Relaxed structures: CuZnAsBr

In a sheet of CuZnAsBr, every Zn atom was replaced by Mg or Cd. Each began in the structure of CuZnAsBr, and the atoms and the in-plane lattice relaxed within its symmetry.

A sheet of CuZnAsBr, relaxed in PBEsol:
4
Lattice="3.8339 0 0 -1.917 3.3203 0 0 0 16.7801" pbc="T T F"
Br 1.917 1.107 6.496
Zn 0 0 7.874
Cu 0 2.214 9.68
As 0 0 10.281

A sheet of CuMgAsBr, relaxed in PBEsol:
4
Lattice="3.8614 0 0 -1.9307 3.3441 0 0 0 16.8084" pbc="T T F"
Br 1.931 1.115 6.36
Mg 0 0 7.823
Cu 0 2.229 9.824
As 0 0 10.396

A sheet of CuCdAsBr, relaxed in PBEsol:
4
Lattice="3.9048 0 0 -1.9524 3.3817 0 0 0 17.0327" pbc="T T F"
Br 1.952 1.127 6.378
Cd 0 0 7.957
Cu 0 2.254 10.022
As 0 0 10.541

A sheet of CuCdAsBr, held on the lattice of CuZnAsBr, relaxed in PBEsol:
4
Lattice="3.834 0 0 -1.917 3.3203 0 0 0 16.7801" pbc="T T F"
Br 1.917 1.107 6.218
Cd 0 0 7.839
Cu 0 2.214 9.837
As 0 0 10.438
